MgCdSi2Sb2P2 (C2)

MgCdSi2Sb2P2 was derived from MgCdSi2P4 (I-4) by replacing 50% of the P by Sb in an ordered pattern.

Method
The geometry is from r2SCAN (our DFT code, 500 eV cutoff) under symmetry constraints. Single-point runs followed with the hybrid HSE06 (VASP). Values from PBEsol (our DFT code) follow a separate relaxation.

Computing times, on virtual CPUs of a shared AMD EPYC server
Method | k-points | One run
r2SCAN (our DFT code) | 6×6×6 | 2.1 min on 1 CPU
PBEsol (our DFT code) | 6×6×6 | 74 s on 1 CPU
r2SCAN+rVV10 (VASP) | 6×6×6 | not given
HISS+SOC (our DFT code) | 4×4×4 | 8 min on 6 CPUs
HSE06 (VASP) | 4×4×4 | not given
One run is the wall time to compute the 8-atom cell from scratch, at fixed geometry with those k-points, plus any analysis of its bands, orbitals and charges, which differs between methods.

Spin-orbit coupling is left out of the properties listed below, though the crystal holds Sb. The formation energy's elemental references include orthorhombic P.

Structure
The crystal is monoclinic (C2). Its primitive cell in extended XYZ format, in Å:
8
Lattice="-3.0845 -2.9632 5.574 3.0845 2.9632 5.574 -3.0559 2.9342 -5.574" pbc="T T T"
Mg 0 0 0.307
Si 0 0 5.7
Si -3.07 -0.014 2.624
P 1.226 1.485 6.932
P -4.281 1.449 1.358
Sb -1.49 1.594 -1.388
Sb -1.566 1.34 4.186
Cd 0.014 2.949 2.577

Properties
Band gap (eV): r2SCAN gives 0.96, HSE06 gives 1.25, PBEsol gives 0.57
Formation energy (eV/atom): r2SCAN gives −0.177, PBEsol gives −0.094
Volume per atom (Å³): r2SCAN gives 25.23, PBEsol gives 24.81
Bulk modulus (GPa): PBEsol gives 59
Harmonic-mean electron mass (m_e): r2SCAN gives 0.218, PBEsol gives 0.185
Harmonic-mean hole mass (m_e): r2SCAN gives 0.24, PBEsol gives 0.20

In r2SCAN the gap is direct; the valence edge is mainly Sb p and P p.

Stability
At 0 K, r2SCAN finds no imaginary vibration at the zone centre. Its r2SCAN energy of mixing from MgCdSi2P4 and MgCdSi2Sb4 in the I-4 structure is +55 meV/atom.